Relaxed structures: Fe3PtNi4

Biaxial strain was applied to Fe3PtNi4 in the (010) plane. Positive strain is tensile. Indices refer to the conventional cell of the ordered crystal (C2/m). On the tetragonal axes of the simpler crystal in which Fe and Pt aren't told apart, (010) is of the type {110}. The atoms and the rest of the lattice relaxed, so that the only stress is the imposed one.

Fe3PtNi4 (C2/m), -1.5% biaxial strain in the (010) plane, spin-polarized, relaxed in PBEsol:
{"group": "C2/m", "cell": {"a": 7.888, "b": 3.624, "c": 7.05, "beta": 116.54}, "sites": [["Fe", "2c", 0, 0, 0.5], ["Fe", "4i", 0.0004, 0.5, 0.2579], ["Ni", "4i", 0.2459, 0, 0.864], ["Ni", "4i", 0.2473, 0.5, 0.619], ["Pt", "2a", 0, 0, 0]]}

Fe3PtNi4 (C2/m), -3% biaxial strain in the (010) plane, spin-polarized, relaxed in PBEsol:
{"group": "C2/m", "cell": {"a": 7.767, "b": 3.692, "c": 6.943, "beta": 116.54}, "sites": [["Fe", "2c", 0, 0, 0.5], ["Fe", "4i", 0.0012, 0.5, 0.7433], ["Ni", "4i", 0.2469, 0.5, 0.6174], ["Ni", "4i", 0.248, 0, 0.8634], ["Pt", "2a", 0, 0, 0]]}

Fe3PtNi4 (C2/m), -4.5% biaxial strain in the (010) plane, spin-polarized, relaxed in PBEsol:
{"group": "C2/m", "cell": {"a": 7.647, "b": 3.76, "c": 6.835, "beta": 116.54}, "sites": [["Fe", "2c", 0, 0, 0.5], ["Fe", "4i", 0.0033, 0.5, 0.7448], ["Ni", "4i", 0.2464, 0.5, 0.6155], ["Ni", "4i", 0.2499, 0.5, 0.1373], ["Pt", "2a", 0, 0, 0]]}

Fe3PtNi4 (C2/m), -4.5% biaxial strain in the (010) plane, other dimensions held, spin-polarized, relaxed in PBEsol:
{"group": "C2/m", "cell": {"a": 7.647, "b": 3.555, "c": 6.835, "beta": 116.54}, "sites": [["Fe", "2c", 0, 0, 0.5], ["Fe", "4i", 0.0014, 0.5, 0.7419], ["Ni", "4i", 0.2469, 0, 0.8631], ["Ni", "4i", 0.2474, 0.5, 0.6176], ["Pt", "2a", 0, 0, 0]]}
